Relaxed structures: Sc4SbTe3

In Sc4SbTe3, one Te atom in 18 (site 1 of 2) was replaced by Se or I. All runs used one cell of 48 atoms, in which the atoms and the lattice relaxed.

Sc4SbTe3 (C2/m), relaxed in r2SCAN (our DFT code):
{"group": "C2/m", "cell": {"a": 8.352, "b": 11.79, "c": 4.156, "beta": 90.01}, "sites": [["Sb", "2d", 0, 0.5, 0.5], ["Sc", "4h", 0, 0.2573, 0.5], ["Sc", "4i", 0.2378, 0.5, 0.0006], ["Te", "2c", 0, 0, 0.5], ["Te", "4e", 0.25, 0.25, 0]]}

Sc4SbTe3 (C2/m), relaxed in PBEsol (our DFT code):
{"group": "C2/m", "cell": {"a": 8.231, "b": 11.62, "c": 4.099, "beta": 90.01}, "sites": [["Sb", "2d", 0, 0.5, 0.5], ["Sc", "4h", 0, 0.2557, 0.5], ["Sc", "4i", 0.2404, 0.5, 0.0004], ["Te", "2c", 0, 0, 0.5], ["Te", "4e", 0.25, 0.25, 0]]}

Sc4SbTe3 (C2/m), relaxed in MS-B86bl (VASP):
{"group": "C2/m", "cell": {"a": 8.376, "b": 11.821, "c": 4.165, "beta": 90.0}, "sites": [["Sb", "2d", 0, 0.5, 0.5], ["Sc", "4h", 0, 0.2579, 0.5], ["Sc", "4i", 0.2377, 0.5, 0.0004], ["Te", "2c", 0, 0, 0.5], ["Te", "4e", 0.25, 0.25, 0]]}

Sc4SbTe3 (C2/m), relaxed in HSE06 (our DFT code):
{"group": "C2/m", "cell": {"a": 8.311, "b": 11.733, "c": 4.136, "beta": 90.06}, "sites": [["Sb", "2d", 0, 0.5, 0.5], ["Sc", "4h", 0, 0.2578, 0.5], ["Sc", "4i", 0.2369, 0.5, 0.001], ["Te", "2c", 0, 0, 0.5], ["Te", "4e", 0.25, 0.25, 0]]}

Se substituting for Te (site 1 of 2) in Sc4SbTe3 (C2/m), 1 in 18, relaxed in r2SCAN (our DFT code):
{"group": "C2/m", "cell": {"a": 18.559, "b": 11.752, "c": 11.748, "beta": 108.36}, "sites": [["Sb", "2a", 0, 0, 0], ["Sb", "2d", 0, 0.5, 0.5], ["Sb", "4i", 0.1664, 0, 0.8327], ["Sb", "4i", 0.172, 0.5, 0.3358], ["Sc", "4g", 0, 0.2425, 0], ["Sc", "4h", 0, 0.237, 0.5], ["Sc", "4i", 0.0031, 0, 0.7392], ["Sc", "4i", 0.0071, 0.5, 0.26], ["Sc", "4i", 0.159, 0, 0.584], ["Sc", "4i", 0.1622, 0.5, 0.5732], ["Sc", "4i", 0.1624, 0, 0.0753], ["Sc", "4i", 0.1698, 0.5, 0.0913], ["Sc", "8j", 0.1655, 0.2586, 0.3306], ["Sc", "8j", 0.1658, 0.2446, 0.8338], ["Se", "2c", 0, 0, 0.5], ["Te", "2b", 0, 0.5, 0], ["Te", "4i", 0.1656, 0.5, 0.8319], ["Te", "4i", 0.1669, 0, 0.333], ["Te", "8j", 0.0001, 0.2501, 0.2504], ["Te", "8j", 0.1668, 0.2501, 0.5827], ["Te", "8j", 0.167, 0.2497, 0.0831]]}

Se substituting for Te (site 1 of 2) in Sc4SbTe3 (C2/m), 1 in 18, relaxed in PBEsol (our DFT code):
{"group": "C2/m", "cell": {"a": 18.31, "b": 11.582, "c": 11.583, "beta": 108.4}, "sites": [["Sb", "2a", 0, 0, 0], ["Sb", "2d", 0, 0.5, 0.5], ["Sb", "4i", 0.1666, 0, 0.8321], ["Sb", "4i", 0.1734, 0.5, 0.3359], ["Sc", "4g", 0, 0.245, 0], ["Sc", "4h", 0, 0.2345, 0.5], ["Sc", "4i", 0.002, 0, 0.7362], ["Sc", "4i", 0.0072, 0.5, 0.2581], ["Sc", "4i", 0.156, 0, 0.5802], ["Sc", "4i", 0.1627, 0.5, 0.5744], ["Sc", "4i", 0.1635, 0, 0.0763], ["Sc", "4i", 0.1685, 0.5, 0.0881], ["Sc", "8j", 0.1644, 0.2562, 0.3308], ["Sc", "8j", 0.1658, 0.246, 0.8342], ["Se", "2c", 0, 0, 0.5], ["Te", "2b", 0, 0.5, 0], ["Te", "4i", 0.1651, 0.5, 0.8311], ["Te", "4i", 0.1672, 0, 0.3323], ["Te", "8j", 0.0004, 0.2501, 0.7498], ["Te", "8j", 0.1671, 0.2497, 0.0835], ["Te", "8j", 0.1673, 0.2502, 0.5834]]}

Se substituting for Te (site 1 of 2) in Sc4SbTe3 (C2/m), 1 in 18, relaxed in MS-B86bl (VASP):
{"group": "C2/m", "cell": {"a": 18.6, "b": 11.78, "c": 11.775, "beta": 108.32}, "sites": [["Sb", "2a", 0, 0, 0], ["Sb", "2d", 0, 0.5, 0.5], ["Sb", "4i", 0.1672, 0, 0.8334], ["Sb", "4i", 0.1734, 0.5, 0.3362], ["Sc", "4g", 0, 0.2422, 0], ["Sc", "4h", 0, 0.2403, 0.5], ["Sc", "4i", 0.0036, 0, 0.7411], ["Sc", "4i", 0.0084, 0.5, 0.2606], ["Sc", "4i", 0.1585, 0, 0.584], ["Sc", "4i", 0.1621, 0.5, 0.5731], ["Sc", "4i", 0.1625, 0, 0.0756], ["Sc", "4i", 0.1686, 0.5, 0.0903], ["Sc", "8j", 0.1654, 0.2435, 0.8331], ["Sc", "8j", 0.1662, 0.2585, 0.3317], ["Se", "2c", 0, 0, 0.5], ["Te", "2b", 0, 0.5, 0], ["Te", "4i", 0.165, 0.5, 0.8314], ["Te", "4i", 0.1669, 0, 0.333], ["Te", "8j", 0.0005, 0.2503, 0.2502], ["Te", "8j", 0.1668, 0.2502, 0.5829], ["Te", "8j", 0.1672, 0.2497, 0.0833]]}

Se substituting for Te (site 1 of 2) in Sc4SbTe3 (C2/m), 1 in 18, relaxed in HSE06 (our DFT code):
{"group": "C2/m", "cell": {"a": 18.477, "b": 11.698, "c": 11.702, "beta": 108.54}, "sites": [["Sb", "2a", 0, 0, 0], ["Sb", "2d", 0, 0.5, 0.5], ["Sb", "4i", 0.1662, 0.5, 0.3317], ["Sb", "4i", 0.1737, 0, 0.836], ["Sc", "4g", 0, 0.2714, 0], ["Sc", "4h", 0, 0.2574, 0.5], ["Sc", "4i", 0.0017, 0.5, 0.2295], ["Sc", "4i", 0.0076, 0, 0.7606], ["Sc", "4i", 0.1543, 0.5, 0.0787], ["Sc", "4i", 0.1618, 0, 0.0709], ["Sc", "4i", 0.162, 0.5, 0.5752], ["Sc", "4i", 0.169, 0, 0.5907], ["Sc", "8j", 0.1637, 0.2398, 0.8281], ["Sc", "8j", 0.1662, 0.2525, 0.3382], ["Se", "2b", 0, 0.5, 0], ["Te", "2c", 0, 0, 0.5], ["Te", "4i", 0.1655, 0, 0.3309], ["Te", "4i", 0.1677, 0.5, 0.8324], ["Te", "8j", 0.0007, 0.2499, 0.2497], ["Te", "8j", 0.167, 0.2505, 0.5842], ["Te", "8j", 0.1675, 0.2498, 0.0839]]}

I substituting for Te (site 1 of 2) in Sc4SbTe3 (C2/m), 1 in 18, relaxed in r2SCAN (our DFT code):
{"group": "C2/m", "cell": {"a": 18.636, "b": 11.812, "c": 11.805, "beta": 108.17}, "sites": [["I", "2c", 0, 0, 0.5], ["Sb", "2a", 0, 0, 0], ["Sb", "2d", 0, 0.5, 0.5], ["Sb", "4i", 0.1606, 0.5, 0.3306], ["Sb", "4i", 0.166, 0, 0.8317], ["Sc", "4g", 0, 0.2425, 0], ["Sc", "4h", 0, 0.2676, 0.5], ["Sc", "4i", 0.0001, 0.5, 0.7436], ["Sc", "4i", 0.0041, 0, 0.7685], ["Sc", "4i", 0.1624, 0, 0.0742], ["Sc", "4i", 0.163, 0.5, 0.5765], ["Sc", "4i", 0.1714, 0.5, 0.0922], ["Sc", "4i", 0.1817, 0, 0.5972], ["Sc", "8j", 0.1672, 0.2416, 0.8323], ["Sc", "8j", 0.1682, 0.2568, 0.3349], ["Te", "2b", 0, 0.5, 0], ["Te", "4i", 0.1659, 0, 0.3346], ["Te", "4i", 0.1684, 0.5, 0.8347], ["Te", "8j", 0.0001, 0.2487, 0.251], ["Te", "8j", 0.1655, 0.2484, 0.5827], ["Te", "8j", 0.1664, 0.2501, 0.083]]}

I substituting for Te (site 1 of 2) in Sc4SbTe3 (C2/m), 1 in 18, relaxed in PBEsol (our DFT code):
{"group": "C2/m", "cell": {"a": 18.376, "b": 11.638, "c": 11.634, "beta": 108.2}, "sites": [["I", "2c", 0, 0, 0.5], ["Sb", "2a", 0, 0, 0], ["Sb", "2d", 0, 0.5, 0.5], ["Sb", "4i", 0.1603, 0.5, 0.3305], ["Sb", "4i", 0.1659, 0, 0.8317], ["Sc", "4g", 0, 0.2443, 0], ["Sc", "4h", 0, 0.2653, 0.5], ["Sc", "4i", 0.0015, 0.5, 0.7458], ["Sc", "4i", 0.0033, 0, 0.766], ["Sc", "4i", 0.163, 0, 0.0761], ["Sc", "4i", 0.1642, 0.5, 0.5784], ["Sc", "4i", 0.1707, 0.5, 0.0907], ["Sc", "4i", 0.1808, 0, 0.5953], ["Sc", "8j", 0.1669, 0.2434, 0.8321], ["Sc", "8j", 0.1686, 0.255, 0.3351], ["Te", "2b", 0, 0.5, 0], ["Te", "4i", 0.1658, 0, 0.3342], ["Te", "4i", 0.1689, 0.5, 0.8352], ["Te", "8j", 0.0004, 0.249, 0.251], ["Te", "8j", 0.1653, 0.2486, 0.5825], ["Te", "8j", 0.1664, 0.2502, 0.0829]]}

I substituting for Te (site 1 of 2) in Sc4SbTe3 (C2/m), 1 in 18, relaxed in MS-B86bl (VASP):
{"group": "C2/m", "cell": {"a": 18.683, "b": 11.841, "c": 11.832, "beta": 108.11}, "sites": [["I", "2c", 0, 0, 0.5], ["Sb", "2a", 0, 0, 0], ["Sb", "2d", 0, 0.5, 0.5], ["Sb", "4i", 0.1592, 0.5, 0.3319], ["Sb", "4i", 0.1662, 0, 0.8329], ["Sc", "4g", 0, 0.2419, 0], ["Sc", "4h", 0, 0.2677, 0.5], ["Sc", "4i", 0.0009, 0.5, 0.7442], ["Sc", "4i", 0.0047, 0, 0.7684], ["Sc", "4i", 0.1617, 0, 0.0755], ["Sc", "4i", 0.163, 0.5, 0.5785], ["Sc", "4i", 0.1715, 0.5, 0.0947], ["Sc", "4i", 0.1832, 0, 0.5991], ["Sc", "8j", 0.1669, 0.2414, 0.831], ["Sc", "8j", 0.1678, 0.2577, 0.3325], ["Te", "2b", 0, 0.5, 0], ["Te", "4i", 0.1656, 0, 0.3353], ["Te", "4i", 0.1691, 0.5, 0.8365], ["Te", "8j", 0.0001, 0.2487, 0.251], ["Te", "8j", 0.1656, 0.2482, 0.5814], ["Te", "8j", 0.1664, 0.2502, 0.0817]]}

I substituting for Te (site 1 of 2) in Sc4SbTe3 (C2/m), 1 in 18, relaxed in HSE06 (our DFT code):
{"group": "C2/m", "cell": {"a": 18.549, "b": 11.754, "c": 11.752, "beta": 108.18}, "sites": [["I", "2c", 0, 0, 0.5], ["Sb", "2a", 0, 0, 0], ["Sb", "2d", 0, 0.5, 0.5], ["Sb", "4i", 0.1594, 0.5, 0.3301], ["Sb", "4i", 0.1656, 0, 0.8314], ["Sc", "4g", 0, 0.2419, 0], ["Sc", "4h", 0, 0.2683, 0.5], ["Sc", "4i", 0.001, 0.5, 0.7432], ["Sc", "4i", 0.0042, 0, 0.7692], ["Sc", "4i", 0.162, 0, 0.0734], ["Sc", "4i", 0.1629, 0.5, 0.5764], ["Sc", "4i", 0.1722, 0.5, 0.0931], ["Sc", "4i", 0.1829, 0, 0.5985], ["Sc", "8j", 0.1676, 0.2408, 0.8313], ["Sc", "8j", 0.1695, 0.257, 0.3359], ["Te", "2b", 0, 0.5, 0], ["Te", "4i", 0.1657, 0, 0.3346], ["Te", "4i", 0.1689, 0.5, 0.8351], ["Te", "8j", 0.0004, 0.2487, 0.2511], ["Te", "8j", 0.1649, 0.2482, 0.5821], ["Te", "8j", 0.1662, 0.2501, 0.0825]]}
